Relaxed structures: Hf2ZrNbN4

One point defect at a time was put into Hf2ZrNbN4: N vacancy (next to 3 Hf, 1 Nb and 2 Zr); N interstitial. The perfect cell has 32 atoms. Its lattice was held, and the atoms relaxed.

A neutral N vacancy (next to 3 Hf, 1 Nb and 2 Zr) in Hf2ZrNbN4 (I-4m2), 32-atom cell, relaxed in r2SCAN:
31
Lattice="4.5154 4.5154 0 -4.5154 4.5154 0 0 4.5154 9.0299" pbc="T T T"
Hf 2.258 2.274 0.008
Zr -4.489 4.515 0.016
Zr -0.027 4.515 0.016
N 2.258 4.515 0.042
Hf 2.258 6.757 0.008
Nb 0 2.258 2.194
Hf 2.258 4.515 2.219
Nb 0 6.773 2.194
Hf -2.258 4.515 2.25
N 0.017 4.515 2.317
N -2.258 6.795 2.259
N 2.258 6.751 2.259
N -0.017 9.031 2.317
N -2.258 4.515 4.496
Hf 0.012 4.515 4.507
N 2.258 4.515 4.465
Zr -2.258 6.779 4.503
Zr 2.258 6.767 4.503
Hf -0.012 9.031 4.507
N 0 6.773 4.561
N 0 11.288 4.561
N -0.017 4.515 6.726
N 0.017 9.031 6.726
N -2.258 6.761 6.778
Hf 0 6.773 6.804
N 2.258 6.785 6.778
Nb -2.258 9.031 6.768
Hf 0 11.288 6.804
Nb 2.258 9.031 6.858
N 0 6.773 8.972
N 0 11.288 8.972

A neutral N vacancy (next to 3 Hf, 1 Nb and 2 Zr) in Hf2ZrNbN4 (I-4m2), 32-atom cell, relaxed in PBEsol:
31
Lattice="4.4858 4.4858 0 -4.4858 4.4858 0 0 4.4858 8.9686" pbc="T T T"
Hf 2.243 2.274 0.004
Zr -0.003 4.486 0.009
N 2.243 4.486 0.031
Hf 2.243 6.697 0.004
Zr 0.003 8.972 0.009
Nb 0 2.243 2.205
Hf 2.243 4.486 2.22
N -2.243 6.738 2.235
Nb 0 6.729 2.205
N 2.243 6.719 2.235
Hf -2.243 4.486 2.259
N 0.007 4.486 2.283
N -0.007 8.972 2.283
N 2.243 4.486 4.437
N -2.243 4.486 4.477
Hf 0.012 4.486 4.481
Zr -2.243 6.737 4.479
N 0 6.729 4.511
Zr 2.243 6.721 4.479
Hf -0.012 8.972 4.481
N 0 11.214 4.511
N -0.008 4.486 6.7
N -2.243 6.724 6.742
Hf 0 6.729 6.747
N 2.243 6.734 6.742
Nb -2.243 8.972 6.67
N 0.008 8.972 6.7
Hf 0 11.214 6.747
Nb 2.243 8.972 6.783
N 0 6.729 8.932
N 0 11.214 8.932

A neutral N interstitial in Hf2ZrNbN4 (I-4m2), 32-atom cell, relaxed in r2SCAN:
33
Lattice="4.5154 4.5154 0 -4.5154 4.5154 0 0 4.5154 9.0299" pbc="T T T"
Hf -2.017 2.258 0.022
N -2.201 4.511 0.055
N 2.315 4.52 0.055
N -0.362 6.773 0.573
Hf -2.2 4.509 2.242
Hf 2.315 4.522 2.242
N -2.251 6.773 2.238
N 2.255 6.773 2.196
Nb 0.029 2.258 2.276
N 0.061 4.515 2.269
N 0.061 9.031 2.269
Nb 0.051 6.773 2.558
N -4.444 6.773 4.425
N -2.19 4.515 4.484
Hf 0.067 4.551 4.501
Zr -2.133 6.773 4.49
Zr 2.286 6.773 4.479
N -2.19 9.031 4.484
Hf 0.067 8.995 4.501
N 0.088 6.773 4.717
Hf 0.06 11.288 6.543
N 0.101 4.516 6.715
N 0.101 9.03 6.715
N -2.149 6.773 6.755
Hf 0.069 6.773 6.774
N 2.361 6.773 6.79
Nb 2.361 9 6.823
Nb -2.155 9.062 6.823
N 0.498 11.288 8.523
N 0.08 6.773 8.987
Hf 2.175 6.773 9.015
Zr 0.06 9.139 8.986
Zr 0.06 13.438 8.986

A neutral N interstitial in Hf2ZrNbN4 (I-4m2), 32-atom cell, relaxed in PBEsol:
33
Lattice="4.4858 4.4858 0 -4.4858 4.4858 0 0 4.4858 8.9686" pbc="T T T"
Hf -2.015 2.243 0.02
N -2.18 4.483 0.03
N 2.305 4.489 0.03
N -0.355 6.729 0.584
Hf -2.185 4.486 2.23
Hf 2.301 4.485 2.23
N -2.22 6.729 2.231
N 2.263 6.729 2.195
Nb 0.043 2.243 2.261
N 0.062 4.488 2.255
N 0.062 8.969 2.255
Nb 0.081 6.729 2.534
N -4.416 6.729 4.377
N -2.174 4.487 4.461
Hf 0.069 4.507 4.475
Zr -2.138 6.729 4.474
Zr 2.277 6.729 4.463
Hf 0.069 8.95 4.475
N -2.174 8.97 4.461
N 0.077 6.729 4.662
Hf 0.056 11.214 6.494
N 0.087 4.487 6.681
N -2.143 6.729 6.719
Hf 0.067 6.729 6.728
N 2.341 6.729 6.739
N 0.087 8.97 6.681
Nb -2.154 8.984 6.753
Nb 2.331 8.959 6.753
N 0.472 11.214 8.464
N 0.078 6.729 8.941
Hf 2.17 6.729 8.937
Zr 0.064 9.068 8.936
Zr 0.064 13.361 8.936
